Relaxed structures: Ag3Sn

In Ag3Sn, one Ag atom in 24 (site 2 of 2) was replaced by Zn or Cd. All runs used one cell of 32 atoms, in which the atoms and the lattice relaxed.

Zn substituting for Ag (site 2 of 2) in Ag3Sn (Pmmn), 1 in 24, relaxed in PBE:
32
Lattice="-4.849 -6.0693 -5.2293 4.849 6.1106 -5.2768 4.849 -6.0693 -5.2293" pbc="T T T"
Sn 4.849 -6.022 -13.993
Sn 2.421 -3.001 -12.251
Ag 2.456 -6.022 -12.181
Ag 4.849 -1.525 -11.365
Zn 4.849 -4.525 -11.288
Ag 2.419 -7.564 -9.624
Ag 2.449 -4.534 -9.65
Ag 2.429 -1.482 -9.629
Ag 7.269 -1.482 -9.629
Ag 0 -9.092 -8.765
Ag 0 -3.011 -8.79
Ag 4.849 -3.03 -8.815
Sn 4.849 0.033 -8.768
Sn 0 -6.048 -8.742
Sn -2.424 -3.016 -6.989
Sn 2.424 -3.016 -6.989
Ag 2.393 0.047 -6.952
Sn 2.428 3.069 -7.022
Ag -2.41 -6.07 -6.925
Ag 2.41 -6.07 -6.925
Ag 0 -4.539 -6.094
Ag 4.849 -4.532 -6.097
Ag 0 -1.475 -6.11
Ag 4.849 -1.496 -6.121
Ag 4.849 1.542 -6.114
Ag 4.849 4.583 -6.119
Ag -2.428 -4.552 -4.378
Ag 2.428 -4.552 -4.378
Ag 2.43 -1.495 -4.394
Ag 2.4 1.535 -4.421
Ag 0 -3.026 -3.552
Sn 0 -0.008 -3.468

Cd substituting for Ag (site 2 of 2) in Ag3Sn (Pmmn), 1 in 24, relaxed in PBE:
32
Lattice="-4.8676 -6.0998 -5.2634 4.8676 6.1144 -5.2801 4.8676 -6.0998 -5.2634" pbc="T T T"
Ag 2.425 -6.085 -12.259
Sn 2.382 -3.004 -12.325
Cd 4.868 -4.562 -11.364
Ag 4.868 -1.516 -11.408
Ag 2.436 -7.601 -9.69
Ag 2.422 -4.576 -9.666
Ag 2.448 -1.524 -9.674
Ag 7.287 -1.524 -9.674
Ag 0 -9.135 -8.828
Sn 0 -6.104 -8.782
Ag 0 -3.051 -8.824
Ag 4.868 -3.044 -8.804
Sn 0 -0.006 -8.836
Sn 4.868 0.015 -8.805
Sn 2.486 3.096 -7.062
Ag -2.424 -6.092 -6.953
Ag 2.424 -6.092 -6.953
Sn -2.433 -3.044 -7.016
Sn 2.433 -3.044 -7.016
Ag 2.443 0.015 -6.995
Ag 0 -4.572 -6.134
Ag 4.868 -4.551 -6.121
Ag 0 -1.522 -6.149
Ag 4.868 -1.517 -6.134
Ag 4.868 1.529 -6.132
Ag 4.868 4.575 -6.111
Ag -2.439 -4.577 -4.399
Ag 2.439 -4.577 -4.399
Ag 2.431 -1.502 -4.427
Ag 2.446 1.523 -4.403
Ag 0 -3.052 -3.6
Sn 0 -0.041 -3.437
